Hexagonal Sc3Zr3FeBi2 from first principles

The starting structure is a calculated one from the Open Quantum Materials Database.

Structure relaxed by r2SCAN in our DFT code. Relaxed separately: PBEsol (our DFT code), the hybrid HSE12s+SOC (our DFT code) and the machine-learned potential PET-OMat-S.

Computing times, on virtual CPUs of a shared AMD EPYC server
Method | k-points | One run
r2SCAN (our DFT code) | 5×5×9 | 67 s on 1 CPU
r2SCAN (VASP) | 5×5×9 | not given
PBEsol (our DFT code) | 5×5×9 | 36 s on 1 CPU
MGGAC (VASP) | 5×5×9 | not given
r2SCAN+rVV10 (our DFT code) | 5×5×9 | 45 s on 1 CPU
HSE12s+SOC (our DFT code) | 5×5×9 | 5.7 min on 16 CPUs
HSE06 (our DFT code) | 5×5×9 | 74 s on 8 CPUs
PET-OMat-S | n/a | under 1 s on 1 CPU
One run is the wall time to compute the 9-atom cell from scratch, at fixed geometry with those k-points, plus any analysis of its bands, orbitals and charges, which differs between methods.

The properties listed below are for a state with no moment on Fe. HSE12s+SOC tends to make a metal's bands too wide and its moments too large, so a GGA is often nearer to measurement. HSE12s is a refit of the screened hybrid HSE06, with more exact exchange of half the range. The density of states is a broadened average over interpolated bands, and can be 20% or more from the value at the Fermi level itself. A review of the runs doubts the density of states from HSE06 (our DFT code), as the cell's symmetry or starting geometry may have kept it from a lower structure.

Formation energy (eV/atom): r2SCAN gives −0.379, PBEsol gives −0.428, PET-OMat-S gives −0.384
Bulk modulus (GPa): PBEsol gives 87, PET-OMat-S gives 80
Density of states within 0.4 eV of E_F (states/eV per atom): r2SCAN gives 1.11, PBEsol gives 1.16, HSE12s+SOC gives 0.77

WC in the program GPAW has no result, as it didn't converge within the allowed steps.

At 0 K, PBEsol finds no imaginary vibration at the zone centre, though the hybrid HSE06 in our DFT code finds it unstable, with imaginary vibration at the zone centre (down to 304i cm⁻¹).

The crystal is hexagonal (P-62m). Its primitive cell in extended XYZ format, in Å:
9
Lattice="7.891 0 0 -3.9455 6.8338 0 0 0 3.7686" pbc="T T T"
Sc 3.062 0 0
Sc 2.414 4.182 0
Sc -1.531 2.652 0
Fe 0 0 0
Zr 6.075 0 1.884
Zr 0.908 1.572 1.884
Zr -3.038 5.261 1.884
Bi 0 4.556 1.884
Bi 3.946 2.278 1.884